Monoclinic CdGa2GeO6 from first principles

The starting structure is a calculated one from the Alexandria database (agm004973889).

We optimised the atoms and lattice with plane-wave r2SCAN in VASP, keeping the symmetry. We then ran the hybrid HSE06 (VASP) on the result. For comparison we relaxed it with PBEsol (VASP).

Computing times, on virtual CPUs of a shared Intel Xeon server
Method | k-points | One run
r2SCAN (VASP) | 3×3×4 | 7.8 min on 2 CPUs
PBEsol (VASP) | 3×3×4 | 4 min on 2 CPUs
r2SCAN+D3(BJ) (VASP) | 3×3×4 | 7 min on 2 CPUs
HSE06 (VASP) | 2×2×3 | 5.4 min on 16 CPUs
One run is the wall time to compute the 20-atom cell from scratch, at fixed geometry with those k-points, plus any analysis of its bands, orbitals and charges, which differs between methods. Semilocal runs correct the energies, forces and stresses of HSE06 (VASP) for a coarse k-mesh, and a single run's time leaves them out.

The HSE06 k-mesh is coarse, which can put its gap about 0.05 eV off.

Property | r2SCAN | HSE06 | PBEsol
Band gap (eV) | 2.35 | 3.50 | 1.76
Formation energy (eV/atom) | −1.819 | n/a | −1.688
Volume per atom (Å³) | 12.83 | n/a | 12.80
Bulk modulus (GPa) | n/a | n/a | 100
Harmonic-mean electron mass (m_e) | 0.296 | 0.312 | 0.272
Mean electronic permittivity | n/a | n/a | 3.87

In r2SCAN the gap is nearly direct; the valence edge is mainly O p; the conduction edge is mainly O s, Cd s and Ga s.

At 0 K, PBEsol finds no imaginary vibration at the zone centre.

{"space_group": "C2/c (No. 15)", "abc_angstrom": [9.043, 10.783, 5.828], "angles": [90, 115.41, 90], "sites": [["O", "8f", 0.1037, 0.7446, 0.0515], ["O", "8f", 0.3802, 0.0625, 0.0217], ["O", "8f", 0.1272, 0.0832, 0.1827], ["Ga", "8f", 0.3669, 0.0788, 0.3311], ["Ge", "4e", 0, 0.1894, 0.25], ["Cd", "4e", 0, 0.1058, 0.75]]}

Cd has 6 O at 2.29 to 2.45 Å; Ga has 5 O at 1.86 to 2.08 Å; Ge has 4 O at 1.75 to 1.78 Å.